Relaxed structures: In2GaAs2Sb

One point defect at a time was put into In2GaAs2Sb: As vacancy (site 1 of 4); As vacancy (site 3 of 4). The perfect cell has 24 atoms. Its lattice was held, and the atoms relaxed.

In2GaAs2Sb (Pmm2), relaxed in r2SCAN:
{"group": "Pmm2", "cell": {"a": 4.311, "b": 4.329, "c": 18.402}, "sites": [["As", "1a", 0, 0, 0.3213], ["As", "1d", 0.5, 0.5, 0.1789], ["As", "1d", 0.5, 0.5, 0.4878], ["As", "1d", 0.5, 0.5, 0.845], ["Ga", "1b", 0, 0.5, 0.2504], ["Ga", "1b", 0, 0.5, 0.9174], ["In", "1b", 0, 0.5, 0.5712], ["In", "1c", 0.5, 0, 0.0957], ["In", "1c", 0.5, 0, 0.405], ["In", "1c", 0.5, 0, 0.7614], ["Sb", "1a", 0, 0, 0.666], ["Sb", "1a", 0, 0, 0.9998]]}

In2GaAs2Sb (Pmm2), relaxed in PBEsol:
{"group": "Pmm2", "cell": {"a": 4.298, "b": 4.317, "c": 18.298}, "sites": [["As", "1a", 0, 0, 0.3213], ["As", "1d", 0.5, 0.5, 0.1788], ["As", "1d", 0.5, 0.5, 0.4879], ["As", "1d", 0.5, 0.5, 0.8449], ["Ga", "1b", 0, 0.5, 0.2504], ["Ga", "1b", 0, 0.5, 0.9173], ["In", "1b", 0, 0.5, 0.5713], ["In", "1c", 0.5, 0, 0.0957], ["In", "1c", 0.5, 0, 0.405], ["In", "1c", 0.5, 0, 0.7614], ["Sb", "1a", 0, 0, 0.6661], ["Sb", "1a", 0, 0, 0.9998]]}

In2GaAs2Sb (Pmm2), relaxed in r2SCAN+rVV10:
{"group": "Pmm2", "cell": {"a": 4.292, "b": 4.311, "c": 18.314}, "sites": [["As", "1b", 0, 0.5, 0.179], ["As", "1b", 0, 0.5, 0.4877], ["As", "1b", 0, 0.5, 0.8451], ["As", "1c", 0.5, 0, 0.3211], ["Ga", "1d", 0.5, 0.5, 0.2504], ["Ga", "1d", 0.5, 0.5, 0.9174], ["In", "1a", 0, 0, 0.0958], ["In", "1a", 0, 0, 0.4049], ["In", "1a", 0, 0, 0.7615], ["In", "1d", 0.5, 0.5, 0.5712], ["Sb", "1c", 0.5, 0, 0.666], ["Sb", "1c", 0.5, 0, 0.9998]]}

A neutral As vacancy (site 1 of 4) in In2GaAs2Sb (Pmm2), 24-atom cell, relaxed in r2SCAN:
23
Lattice="-4.3293 4.3114 0 4.3293 4.3114 0 0 4.3114 -18.4025" pbc="T T T"
Sb 0.045 8.344 -18.257
Sb -0.051 12.654 -18.256
In 0.256 6.158 -16.425
In -0.263 10.468 -16.425
As -2.168 6.614 -15.258
Ga -2.168 9.017 -14.39
Ga 2.161 9.309 -13.487
As 0.072 4.463 -12.673
As -0.079 8.774 -12.673
In 0.006 6.608 -11.054
In -0.013 10.92 -11.054
As -2.168 6.534 -9.503
As 2.161 6.544 -9.495
In -2.168 4.367 -7.915
In 2.161 4.367 -7.926
Sb 0.001 4.238 -6.148
Sb -0.008 8.549 -6.148
In 0.032 2.059 -4.351
In -0.039 6.37 -4.35
As 2.161 6.331 -2.831
As -2.168 6.307 -2.737
Ga 2.162 4.214 -1.451
Ga -2.168 4.071 -1.374

A neutral As vacancy (site 1 of 4) in In2GaAs2Sb (Pmm2), 24-atom cell, relaxed in PBEsol:
23
Lattice="-4.3167 4.2981 0 4.3167 4.2981 0 0 4.2981 -18.2983" pbc="T T T"
Sb 0.045 8.312 -18.126
Sb -0.052 12.614 -18.126
In 0.31 6.136 -16.3
In -0.313 10.434 -16.304
As -2.161 6.607 -15.22
Ga -2.162 8.982 -14.315
Ga 2.155 9.301 -13.431
As 0.083 4.44 -12.627
As -0.091 8.739 -12.627
In 0 6.578 -11.011
In -0.007 10.876 -11.011
As -2.162 6.51 -9.454
As 2.155 6.527 -9.458
In -2.162 4.35 -7.872
In 2.155 4.36 -7.89
Sb 0.004 4.222 -6.112
Sb -0.011 8.52 -6.112
In 0.044 2.051 -4.318
In -0.051 6.349 -4.318
As 2.155 6.319 -2.818
As -2.162 6.292 -2.691
Ga 2.155 4.223 -1.425
Ga -2.162 4.054 -1.346

A neutral As vacancy (site 1 of 4) in In2GaAs2Sb (Pmm2), 24-atom cell, relaxed in r2SCAN+rVV10:
23
Lattice="-4.3108 4.292 0 4.3108 4.292 0 0 4.292 -18.3142" pbc="T T T"
Sb 0.047 8.318 -18.151
Sb -0.054 12.61 -18.152
In 0.29 6.143 -16.324
In -0.298 10.435 -16.324
As -2.159 6.59 -15.209
Ga -2.159 8.975 -14.329
Ga 2.152 9.264 -13.446
As 0.077 4.431 -12.631
As -0.083 8.723 -12.632
In 0.003 6.568 -11.015
In -0.01 10.86 -11.015
As -2.159 6.5 -9.464
As 2.152 6.513 -9.462
In -2.159 4.344 -7.879
In 2.152 4.348 -7.894
Sb 0.003 4.215 -6.118
Sb -0.009 8.507 -6.118
In 0.039 2.047 -4.322
In -0.046 6.34 -4.322
As 2.152 6.306 -2.815
As -2.159 6.279 -2.702
Ga 2.152 4.207 -1.434
Ga -2.158 4.047 -1.35

A neutral As vacancy (site 3 of 4) in In2GaAs2Sb (Pmm2), 24-atom cell, relaxed in r2SCAN:
23
Lattice="-4.3293 4.3114 0 4.3293 4.3114 0 0 4.3114 -18.4025" pbc="T T T"
In 0.027 6.467 -16.613
In -0.027 10.778 -16.613
As -2.165 6.467 -15.063
As 2.165 6.467 -15.005
Ga -2.165 8.59 -13.689
Ga 2.165 8.656 -13.689
As 0 4.311 -12.328
As 0 8.623 -12.328
In -0.027 6.467 -10.75
In 0.027 10.778 -10.75
As -2.165 6.467 -9.202
In 2.165 4.703 -8.139
In 2.165 8.231 -8.139
Sb 0 4.311 -6.322
Sb 0 8.623 -6.322
In 0.093 2.156 -4.518
In -0.093 6.467 -4.518
As 2.165 6.467 -2.997
As -2.165 6.467 -2.861
Ga -2.165 4.266 -1.569
Ga 2.165 4.357 -1.569
Sb 0 4.311 -0.008
Sb 0 8.623 -0.008

A neutral As vacancy (site 3 of 4) in In2GaAs2Sb (Pmm2), 24-atom cell, relaxed in PBEsol:
23
Lattice="-4.3167 4.2981 0 4.3167 4.2981 0 0 4.2981 -18.2983" pbc="T T T"
In 0.032 6.447 -16.511
In -0.032 10.745 -16.511
As -2.158 6.447 -14.968
As 2.158 6.447 -14.899
Ga -2.158 8.56 -13.582
Ga 2.158 8.632 -13.582
As 0 4.298 -12.221
As 0 8.596 -12.221
In -0.037 6.447 -10.639
In 0.037 10.745 -10.639
As -2.158 6.447 -9.067
In 2.158 4.764 -8.148
In 2.158 8.13 -8.148
Sb 0 4.298 -6.333
Sb 0 8.596 -6.333
In 0.112 2.149 -4.526
In -0.112 6.447 -4.526
As 2.158 6.447 -3.026
As -2.158 6.447 -2.85
Ga -2.158 4.241 -1.577
Ga 2.158 4.356 -1.577
Sb 0 4.298 -0.012
Sb 0 8.596 -0.012

A neutral As vacancy (site 3 of 4) in In2GaAs2Sb (Pmm2), 24-atom cell, relaxed in r2SCAN+rVV10:
23
Lattice="-4.3108 4.292 0 4.3108 4.292 0 0 4.292 -18.3142" pbc="T T T"
In 0.032 6.438 -16.525
In -0.032 10.73 -16.525
As -2.155 6.438 -14.985
As 2.155 6.438 -14.912
Ga -2.155 8.544 -13.602
Ga 2.155 8.624 -13.602
As 0 4.292 -12.246
As 0 8.584 -12.246
In 0.009 6.438 -10.66
In -0.009 10.73 -10.66
As -2.155 6.438 -9.151
In 2.155 4.702 -8.137
In 2.155 8.174 -8.137
Sb 0 4.292 -6.32
Sb 0 8.584 -6.32
In 0.103 2.146 -4.516
In -0.103 6.438 -4.516
As 2.155 6.438 -3.007
As -2.155 6.438 -2.85
Ga -2.155 4.24 -1.57
Ga 2.155 4.344 -1.57
Sb 0 4.292 -0.01
Sb 0 8.584 -0.01
